Relaxed structures: Mo2SSe2Te

Biaxial strain was applied to Mo2SSe2Te in the (0001) plane. Positive strain is tensile. The atoms and the rest of the lattice relaxed, so that the only stress is the imposed one.

Mo2SSe2Te (P3m1), -1.5% biaxial strain in the (0001) plane, relaxed in PBE+D3(BJ) (VASP):
{"group": "P3m1", "cell": {"a": 3.249, "c": 12.864}, "sites": [["Mo", "1a", 0, 0, 0.2564], ["Mo", "1c", "2/3", "1/3", 0.7318], ["S", "1a", 0, 0, 0.6153], ["Se", "1c", "2/3", "1/3", 0.1255], ["Se", "1c", "2/3", "1/3", 0.3877], ["Te", "1a", 0, 0, 0.8832]]}

Mo2SSe2Te (P3m1), -0.75% biaxial strain in the (0001) plane, relaxed in PBE+D3(BJ) (VASP):
{"group": "P3m1", "cell": {"a": 3.273, "c": 12.824}, "sites": [["Mo", "1a", 0, 0, 0.2564], ["Mo", "1c", "2/3", "1/3", 0.7319], ["S", "1a", 0, 0, 0.6157], ["Se", "1c", "2/3", "1/3", 0.1258], ["Se", "1c", "2/3", "1/3", 0.3874], ["Te", "1a", 0, 0, 0.8829]]}

Mo2SSe2Te (P3m1), +0.75% biaxial strain in the (0001) plane, relaxed in PBE+D3(BJ) (VASP):
{"group": "P3m1", "cell": {"a": 3.323, "c": 12.752}, "sites": [["Mo", "1a", 0, 0, 0.2564], ["Mo", "1c", "2/3", "1/3", 0.7319], ["S", "1a", 0, 0, 0.6163], ["Se", "1c", "2/3", "1/3", 0.1265], ["Se", "1c", "2/3", "1/3", 0.3869], ["Te", "1a", 0, 0, 0.882]]}
